Relaxed structures: La3LuO6

In La3LuO6, every Lu atom was replaced by Al, Sc, Ti or Fe. Each began in the structure of La3LuO6, and the atoms and the lattice relaxed within its symmetry.

La3FeO6 (P3m1), held on the lattice of La3LuO6, spin-polarized, relaxed in PBE (VASP):
{"group": "P3m1", "cell": {"a": 3.856, "c": 12.149}, "sites": [["Fe", "1a", 0, 0, 0.363], ["La", "1a", 0, 0, 0.8624], ["La", "1c", "2/3", "1/3", 0.1337], ["La", "1c", "2/3", "1/3", 0.5861], ["O", "1a", 0, 0, 0.2058], ["O", "1a", 0, 0, 0.664], ["O", "1b", "1/3", "2/3", 0.0255], ["O", "1b", "1/3", "2/3", 0.4862], ["O", "1c", "2/3", "1/3", 0.349], ["O", "1c", "2/3", "1/3", 0.8244]]}
